Relaxed structures: CsAgF3

In CsAgF3, a fraction x of the Cs atoms was replaced by Rb. Every composition used one cell of 10 atoms with 2 of these sites, and the atoms and the lattice relaxed.

CsRbAg2F6 (I422), relaxed in PBEsol (GPAW):
{"group": "I422", "cell": {"a": 6.22, "c": 8.686}, "sites": [["Ag", "4d", 0, 0.5, 0.25], ["Cs", "2b", 0, 0, 0.5], ["F", "4c", 0, 0.5, 0], ["F", "8j", 0.2392, 0.2608, 0.75], ["Rb", "2a", 0, 0, 0]]}

RbAgF3 (I4/mcm), relaxed in r2SCAN (VASP):
{"group": "I4/mcm", "cell": {"a": 6.171, "c": 8.67}, "sites": [["Ag", "4d", 0, 0.5, 0], ["F", "4b", 0, 0.5, 0.25], ["F", "8h", 0.2427, 0.2573, 0], ["Rb", "4a", 0, 0, 0.25]]}
